MgTiGa6 (P4/mmm)

This crystal was modelled from MgZrGa6 (P4/mmm) by replacing Zr by Ti.

How was it computed?
The geometry is from r2SCAN (500 eV cutoff) under symmetry constraints. Values from PBEsol and the machine-learned potential MACE-MPA-0 follow a separate relaxation.

Computing times, on virtual CPUs of a shared AMD EPYC server
Method | k-points | One run
r2SCAN | 7×7×10 | 62 s on 1 CPU
PBEsol | 7×7×10 | 34 s on 1 CPU
r2SCAN+D3(BJ) | 7×7×10 | 33 s on 1 CPU
HSE06 | 6×6×8 | 58 s on 6 CPUs
MACE-MPA-0 | n/a | under 1 s on 1 CPU
One run is the wall time to compute the 8-atom cell from scratch, at fixed geometry with those k-points, plus any analysis of its bands, orbitals and charges, which differs between methods.

The resistivity is only the part that phonons cause in a perfect, ordered crystal, by the Boltzmann equation with harmonic phonons and no thermal expansion. In tests, half of 74 compounds measured 1.1 to 2 times r2SCAN's value, or 1.2 to 2.1 times PBEsol's, in part from their defects. A quarter measured more, carbides often several times as much, and a few about a third less than was computed. The mean over directions is the inverse of the mean conductivity, and is near a polycrystal's value.

What does the calculation predict?
Formation energy (eV/atom): r2SCAN gives −0.175, PBEsol gives −0.219, MACE-MPA-0 gives −0.184
Volume per atom (Å³): r2SCAN gives 16.29, PBEsol gives 16.17, MACE-MPA-0 gives 16.96
Resistivity from phonons at 300 K (mean over directions), in μΩ cm: r2SCAN gives 21.1, PBEsol gives 21.2
Bulk modulus (GPa): PBEsol gives 80, MACE-MPA-0 gives 73

It has no band gap in r2SCAN, and the states at the Fermi level are mainly Ga p, Ti d and Ga s. It has none in HSE06 either.

What is known of its stability?
At 0 K, r2SCAN finds no imaginary vibration in a supercell of 96 atoms.

Where are the atoms?
data_MgTiGa6
_symmetry_space_group_name_H-M 'P4/mmm'
_symmetry_Int_Tables_number 123
_cell_length_a 5.74
_cell_length_b 5.74
_cell_length_c 3.956
_cell_angle_alpha 90
_cell_angle_beta 90
_cell_angle_gamma 90
loop_
_atom_site_label
_atom_site_fract_x
_atom_site_fract_y
_atom_site_fract_z
Mg1 0 0 0
Ga1 0 0.5 0
Ga2 0.2535 0.2535 0.5
Ti1 0.5 0.5 0